Crystal record: K3AuC4N4 (R3c)

This crystal was derived from K3CuC4N4 (R3c) by replacing Cu by Au.

Method
We optimised the atoms and lattice with plane-wave r2SCAN in our DFT code, keeping the symmetry. We then ran the hybrid HSE06 (VASP) on the result. For comparison we relaxed it with PBEsol (our DFT code) and the machine-learned potential PET-OMat-S.

Computing times, on virtual CPUs of a shared AMD EPYC server
Method | k-points | One run
r2SCAN (our DFT code) | 3×3×3 | 59 s on 1 CPU
PBEsol (our DFT code) | 3×3×3 | 32 s on 1 CPU
r2SCAN+D3(BJ)-ATM (our DFT code) | 3×3×3 | 41 s on 1 CPU
TASK (VASP) | 3×3×3 | not given
M06-SX (VASP) | 2×2×2 | not given
HSE06 (VASP) | 2×2×2 | not given
PET-OMat-S | n/a | under 1 s on 1 CPU
One run is the wall time to compute the 24-atom cell from scratch, at fixed geometry with those k-points, plus any analysis of its bands, orbitals and charges, which differs between methods.

The formation energy's elemental references include diamond-cubic C.

Structure
Trigonal, R3c (No. 161, hexagonal axes), with a = 9.893 Å, c = 17.061 Å
C 6a (0, 0, 0.1800), 18b (0.1928, 0.2111, 0.0189)
N 6a (0, 0, 0.2486), 18b (0.3711, 0.0019, 0.1714)
K 18b (0.0513, 0.4282, 0.0016)
Au 6a (0, 0, 0.0542)

K has 3 C at 3.04 to 3.20 and 5 N at 2.78 to 3.02 Å; Au has 4 C at 2.09 to 2.15 Å.

Stability
At 0 K, r2SCAN finds no imaginary vibration at the zone centre.

Properties
Property | Method and value
Band gap (eV) | r2SCAN gives 4.74, HSE06 gives 5.70, PBEsol gives 4.46
Formation energy (eV/atom) | r2SCAN gives −0.264, PBEsol gives −0.129, PET-OMat-S gives −0.231
Volume per atom (Å³) | r2SCAN gives 20.08, PBEsol gives 20.00, PET-OMat-S gives 20.85
Mean static permittivity | r2SCAN gives 6.0, PBEsol gives 6.2
Bulk modulus (GPa) | PBEsol gives 15, PET-OMat-S gives 19
Harmonic-mean electron mass (m_e) | r2SCAN gives 4.084
Mean electronic permittivity | r2SCAN gives 2.56, PBEsol gives 2.69

In r2SCAN the gap is nearly direct. TASK in the program VASP disagrees on the harmonic-mean electron mass, giving 7.711 m_e.